NaAgCl2 (R3m)

The starting structure is that of AgI (I-4m2), with I replaced by Cl and half of the Ag replaced by Na in one ordered arrangement.

VASP relaxed the cell in PBEsol, with PBE PAW potentials (Na_pv, Cl, Ag), a 520 eV cutoff, Gaussian smearing of 0.02 eV. That geometry also served for the hybrid HSE06@PBE (GPAW) and r2SCAN+D3(BJ) (GPAW). A copy was also relaxed with the machine-learned potential PET-OMat-S+D3(BJ).

Computing times, on virtual CPUs of a shared server
Method | k-points | One run
PBEsol (VASP) | 8×8×4 | not given
r2SCAN+D3(BJ) (GPAW) | 8×8×4 | 6.3 min on 2 CPUs
HSE06@PBE (GPAW) | 4×4×2 | 72 s on 2 CPUs
PET-OMat-S+D3(BJ) | n/a | under 1 s on 1 CPU
One run is the wall time to compute the 4-atom cell from scratch, at fixed geometry with those k-points, plus any analysis of its bands, orbitals and charges, which differs between methods.

The crystal is trigonal (R3m). Its primitive cell in JSON:
{"lattice_angstrom": [[3.6974, -2.1355, -0.1036], [3.6974, 2.1355, -0.1036], [-2.2726, 0.0, 6.934]], "species": ["Na", "Cl", "Cl", "Ag"], "fractional": [[0.8741, 0.8741, 0.6224], [0.0047, 0.0047, 0.0141], [0.4973, 0.4973, 0.492], [0.3738, 0.3738, 0.1215]]}

Na has 4 Cl at 2.62 to 2.69 Å; Ag has 4 Cl at 2.55 to 2.57 Å.

At 0 K, PBEsol finds a vibration that is very soft or unstable.

Property | Method and value
Band gap (eV) | PBEsol gives 1.94, HSE06@PBE gives 3.54, r2SCAN+D3(BJ) gives 2.46
Formation energy (eV/atom) | PBEsol gives −1.070, PET-OMat-S+D3(BJ) gives −1.249
Volume per atom (Å³) | PBEsol gives 27.12, PET-OMat-S+D3(BJ) gives 27.35
Bulk modulus (GPa) | PBEsol gives 26
Harmonic-mean electron mass (m_e) | PBEsol gives 0.369
Mean electronic permittivity | PBEsol gives 2.96

In PBEsol the gap is direct; the valence edge is mainly Ag d and Cl p; the conduction edge is mainly Ag s and Cl s. Local-orbital optB88-vdW in the program CP2K has no result, as it failed a test of convergence.